Relaxed structures: Y4SiAsS2

In Y4SiAsS2, one Si atom in 4 was replaced by Ge, In or Sn. All runs used one cell of 32 atoms, in which the atoms and the lattice relaxed.

Y4SiAsS2 (P2/m), relaxed in r2SCAN:
{"group": "P2/m", "cell": {"a": 6.973, "b": 4.038, "c": 7.006, "beta": 109.57}, "sites": [["As", "1f", 0, 0.5, 0.5], ["S", "1e", 0.5, 0.5, 0], ["S", "1g", 0.5, 0, 0.5], ["Si", "1a", 0, 0, 0], ["Y", "2m", 0.246, 0, 0.7528], ["Y", "2n", 0.2459, 0.5, 0.2455]]}

Y4SiAsS2 (P2/m), relaxed in PBEsol:
{"group": "P2/m", "cell": {"a": 6.87, "b": 3.982, "c": 6.914, "beta": 109.61}, "sites": [["As", "1f", 0, 0.5, 0.5], ["S", "1e", 0.5, 0.5, 0], ["S", "1g", 0.5, 0, 0.5], ["Si", "1a", 0, 0, 0], ["Y", "2m", 0.2494, 0, 0.753], ["Y", "2n", 0.2496, 0.5, 0.2476]]}

Y4SiAsS2 (P2/m), relaxed in r2SCAN+rVV10:
{"group": "P2/m", "cell": {"a": 6.946, "b": 4.025, "c": 6.983, "beta": 109.58}, "sites": [["As", "1f", 0, 0.5, 0.5], ["S", "1e", 0.5, 0.5, 0], ["S", "1g", 0.5, 0, 0.5], ["Si", "1a", 0, 0, 0], ["Y", "2m", 0.2467, 0, 0.7528], ["Y", "2n", 0.2466, 0.5, 0.2459]]}

Y4SiAsS2 (P2/m), relaxed in HSE06:
{"group": "P2/m", "cell": {"a": 6.948, "b": 4.028, "c": 6.988, "beta": 109.6}, "sites": [["As", "1f", 0, 0.5, 0.5], ["S", "1e", 0.5, 0.5, 0], ["S", "1g", 0.5, 0, 0.5], ["Si", "1a", 0, 0, 0], ["Y", "2m", 0.2462, 0, 0.7529], ["Y", "2n", 0.2459, 0.5, 0.2453]]}

Ge substituting for Si in Y4SiAsS2 (P2/m), 1 in 4, relaxed in r2SCAN:
{"group": "C2/m", "cell": {"a": 16.122, "b": 8.081, "c": 11.424, "beta": 90.31}, "sites": [["As", "8j", 0.125, 0.25, 0.75], ["Ge", "2a", 0, 0, 0], ["S", "2c", 0, 0, 0.5], ["S", "2d", 0, 0.5, 0.5], ["S", "4i", 0.2499, 0, 0], ["S", "8j", 0.1249, 0.2499, 0.2499], ["Si", "2b", 0, 0.5, 0], ["Si", "4i", 0.25, 0, 0.5], ["Y", "4i", 0.0003, 0.5, 0.7532], ["Y", "4i", 0.0004, 0, 0.7524], ["Y", "4i", 0.2497, 0, 0.7464], ["Y", "4i", 0.2498, 0.5, 0.7463], ["Y", "8j", 0.1231, 0.251, 0.0001], ["Y", "8j", 0.1272, 0.2503, 0.4997]]}

Ge substituting for Si in Y4SiAsS2 (P2/m), 1 in 4, relaxed in PBEsol:
{"group": "C2/m", "cell": {"a": 15.893, "b": 7.969, "c": 11.267, "beta": 90.4}, "sites": [["As", "8j", 0.125, 0.25, 0.75], ["Ge", "2a", 0, 0, 0], ["S", "2c", 0, 0, 0.5], ["S", "2d", 0, 0.5, 0.5], ["S", "4i", 0.2498, 0, 0], ["S", "8j", 0.125, 0.25, 0.25], ["Si", "2b", 0, 0.5, 0], ["Si", "4i", 0.25, 0, 0.5], ["Y", "4i", 0.0005, 0, 0.2492], ["Y", "4i", 0.0006, 0.5, 0.2484], ["Y", "4i", 0.2493, 0, 0.252], ["Y", "4i", 0.2494, 0.5, 0.252], ["Y", "8j", 0.1246, 0.2511, 0.0009], ["Y", "8j", 0.1258, 0.2502, 0.499]]}

Ge substituting for Si in Y4SiAsS2 (P2/m), 1 in 4, relaxed in r2SCAN+rVV10:
{"group": "C2/m", "cell": {"a": 16.061, "b": 8.055, "c": 11.383, "beta": 90.34}, "sites": [["As", "8j", 0.125, 0.25, 0.75], ["Ge", "2a", 0, 0, 0], ["S", "2c", 0, 0, 0.5], ["S", "2d", 0, 0.5, 0.5], ["S", "4i", 0.2499, 0, 0], ["S", "8j", 0.1249, 0.2499, 0.2499], ["Si", "2b", 0, 0.5, 0], ["Si", "4i", 0.25, 0, 0.5], ["Y", "4i", 0.0001, 0.5, 0.7529], ["Y", "4i", 0.0002, 0, 0.7522], ["Y", "4i", 0.2499, 0, 0.7468], ["Y", "4i", 0.25, 0.5, 0.7467], ["Y", "8j", 0.1234, 0.251, 0.0003], ["Y", "8j", 0.1269, 0.2502, 0.4996]]}

Ge substituting for Si in Y4SiAsS2 (P2/m), 1 in 4, relaxed in HSE06:
{"group": "C2/m", "cell": {"a": 16.068, "b": 8.063, "c": 11.392, "beta": 90.37}, "sites": [["As", "8j", 0.125, 0.25, 0.75], ["Ge", "2a", 0, 0, 0], ["S", "2c", 0, 0, 0.5], ["S", "2d", 0, 0.5, 0.5], ["S", "4i", 0.2499, 0, 0], ["S", "8j", 0.125, 0.25, 0.25], ["Si", "2b", 0, 0.5, 0], ["Si", "4i", 0.2499, 0, 0.5], ["Y", "4i", 0.0002, 0.5, 0.7532], ["Y", "4i", 0.0003, 0, 0.7522], ["Y", "4i", 0.2498, 0, 0.7464], ["Y", "4i", 0.2499, 0.5, 0.7464], ["Y", "8j", 0.1232, 0.2512, 0.0002], ["Y", "8j", 0.1273, 0.2503, 0.4997]]}

In substituting for Si in Y4SiAsS2 (P2/m), 1 in 4, relaxed in r2SCAN:
{"group": "C2/m", "cell": {"a": 16.237, "b": 8.059, "c": 11.48, "beta": 90.22}, "sites": [["As", "8j", 0.1251, 0.2504, 0.7498], ["In", "2a", 0, 0, 0], ["S", "2c", 0, 0, 0.5], ["S", "2d", 0, 0.5, 0.5], ["S", "4i", 0.249, 0, 0.9997], ["S", "8j", 0.1254, 0.2518, 0.2518], ["Si", "2b", 0, 0.5, 0], ["Si", "4i", 0.2494, 0, 0.4996], ["Y", "4i", 0.0002, 0, 0.2569], ["Y", "4i", 0.0006, 0.5, 0.7536], ["Y", "4i", 0.2496, 0, 0.7441], ["Y", "4i", 0.2498, 0.5, 0.7454], ["Y", "8j", 0.1278, 0.2512, 0.5003], ["Y", "8j", 0.1285, 0.2587, 0.0007]]}

In substituting for Si in Y4SiAsS2 (P2/m), 1 in 4, relaxed in PBEsol:
{"group": "C2/m", "cell": {"a": 16.009, "b": 7.943, "c": 11.311, "beta": 90.22}, "sites": [["As", "8j", 0.1246, 0.2499, 0.7504], ["In", "2a", 0, 0, 0], ["S", "2c", 0, 0, 0.5], ["S", "2d", 0, 0.5, 0.5], ["S", "4i", 0.248, 0, 0.9995], ["S", "8j", 0.1253, 0.2515, 0.2516], ["Si", "2b", 0, 0.5, 0], ["Si", "4i", 0.2496, 0, 0.4994], ["Y", "4i", 0.0004, 0.5, 0.2482], ["Y", "4i", 0.0015, 0, 0.2596], ["Y", "4i", 0.2495, 0, 0.2524], ["Y", "4i", 0.2497, 0.5, 0.254], ["Y", "8j", 0.1265, 0.2511, 0.4997], ["Y", "8j", 0.1305, 0.2603, 0.002]]}

In substituting for Si in Y4SiAsS2 (P2/m), 1 in 4, relaxed in r2SCAN+rVV10:
{"group": "C2/m", "cell": {"a": 16.178, "b": 8.03, "c": 11.436, "beta": 90.25}, "sites": [["As", "8j", 0.125, 0.2503, 0.7499], ["In", "2a", 0, 0, 0], ["S", "2c", 0, 0, 0.5], ["S", "2d", 0, 0.5, 0.5], ["S", "4i", 0.2488, 0, 0.9997], ["S", "8j", 0.1253, 0.2517, 0.2517], ["Si", "2b", 0, 0.5, 0], ["Si", "4i", 0.2495, 0, 0.4995], ["Y", "4i", 0.0004, 0, 0.2572], ["Y", "4i", 0.0004, 0.5, 0.7532], ["Y", "4i", 0.2497, 0, 0.7446], ["Y", "4i", 0.25, 0.5, 0.746], ["Y", "8j", 0.1275, 0.2511, 0.5002], ["Y", "8j", 0.1287, 0.2587, 0.0009]]}

In substituting for Si in Y4SiAsS2 (P2/m), 1 in 4, relaxed in HSE06:
{"group": "C2/m", "cell": {"a": 16.202, "b": 8.027, "c": 11.453, "beta": 90.3}, "sites": [["As", "8j", 0.1251, 0.2503, 0.7498], ["In", "2a", 0, 0, 0], ["S", "2c", 0, 0, 0.5], ["S", "2d", 0, 0.5, 0.5], ["S", "4i", 0.249, 0, 0.9997], ["S", "8j", 0.1253, 0.2519, 0.2519], ["Si", "2b", 0, 0.5, 0], ["Si", "4i", 0.2493, 0, 0.4995], ["Y", "4i", 0.0002, 0, 0.2574], ["Y", "4i", 0.0006, 0.5, 0.7536], ["Y", "4i", 0.2498, 0, 0.7437], ["Y", "4i", 0.2499, 0.5, 0.7452], ["Y", "8j", 0.1279, 0.2513, 0.5003], ["Y", "8j", 0.1289, 0.2588, 0.0008]]}

Sn substituting for Si in Y4SiAsS2 (P2/m), 1 in 4, relaxed in r2SCAN:
{"group": "C2/m", "cell": {"a": 16.173, "b": 8.117, "c": 11.472, "beta": 90.33}, "sites": [["As", "8j", 0.1252, 0.2506, 0.7496], ["S", "2c", 0, 0, 0.5], ["S", "2d", 0, 0.5, 0.5], ["S", "4i", 0.2484, 0, 0], ["S", "8j", 0.1251, 0.2512, 0.251], ["Si", "2b", 0, 0.5, 0], ["Si", "4i", 0.2494, 0, 0.4998], ["Sn", "2a", 0, 0, 0], ["Y", "4i", 0.0005, 0.5, 0.753], ["Y", "4i", 0.0006, 0, 0.7439], ["Y", "4i", 0.2494, 0, 0.7446], ["Y", "4i", 0.2498, 0, 0.2548], ["Y", "8j", 0.1267, 0.2595, 0.0002], ["Y", "8j", 0.1278, 0.2516, 0.4999]]}

Sn substituting for Si in Y4SiAsS2 (P2/m), 1 in 4, relaxed in PBEsol:
{"group": "C2/m", "cell": {"a": 15.953, "b": 7.993, "c": 11.316, "beta": 90.4}, "sites": [["As", "8j", 0.1251, 0.2504, 0.7499], ["S", "2c", 0, 0, 0.5], ["S", "2d", 0, 0.5, 0.5], ["S", "4i", 0.2478, 0, 0.9999], ["S", "8j", 0.1251, 0.251, 0.2509], ["Si", "2b", 0, 0.5, 0], ["Si", "4i", 0.2495, 0, 0.4997], ["Sn", "2a", 0, 0, 0], ["Y", "4i", 0.0004, 0.5, 0.2487], ["Y", "4i", 0.0005, 0, 0.2578], ["Y", "4i", 0.249, 0, 0.253], ["Y", "4i", 0.2497, 0.5, 0.2537], ["Y", "8j", 0.1264, 0.2513, 0.4993], ["Y", "8j", 0.1286, 0.2596, 0.0012]]}

Sn substituting for Si in Y4SiAsS2 (P2/m), 1 in 4, relaxed in r2SCAN+rVV10:
{"group": "C2/m", "cell": {"a": 16.117, "b": 8.087, "c": 11.431, "beta": 90.36}, "sites": [["As", "8j", 0.1252, 0.2506, 0.7497], ["S", "2c", 0, 0, 0.5], ["S", "2d", 0, 0.5, 0.5], ["S", "4i", 0.2483, 0, 0], ["S", "8j", 0.1251, 0.2511, 0.2509], ["Si", "2b", 0, 0.5, 0], ["Si", "4i", 0.2495, 0, 0.4998], ["Sn", "2a", 0, 0, 0], ["Y", "4i", 0.0004, 0.5, 0.7527], ["Y", "4i", 0.0004, 0, 0.7437], ["Y", "4i", 0.2496, 0, 0.7451], ["Y", "4i", 0.2496, 0, 0.2543], ["Y", "8j", 0.127, 0.2594, 0.0004], ["Y", "8j", 0.1275, 0.2515, 0.4998]]}

Sn substituting for Si in Y4SiAsS2 (P2/m), 1 in 4, relaxed in HSE06:
{"group": "C2/m", "cell": {"a": 16.121, "b": 8.098, "c": 11.44, "beta": 90.39}, "sites": [["As", "8j", 0.1252, 0.2506, 0.7497], ["S", "2c", 0, 0, 0.5], ["S", "2d", 0, 0.5, 0.5], ["S", "4i", 0.2484, 0, 0.9999], ["S", "8j", 0.1251, 0.2512, 0.251], ["Si", "2b", 0, 0.5, 0], ["Si", "4i", 0.2494, 0, 0.4998], ["Sn", "2a", 0, 0, 0], ["Y", "4i", 0.0005, 0.5, 0.753], ["Y", "4i", 0.0005, 0, 0.7439], ["Y", "4i", 0.2495, 0, 0.7446], ["Y", "4i", 0.2497, 0, 0.2548], ["Y", "8j", 0.1267, 0.2597, 0.0003], ["Y", "8j", 0.1279, 0.2517, 0.4998]]}
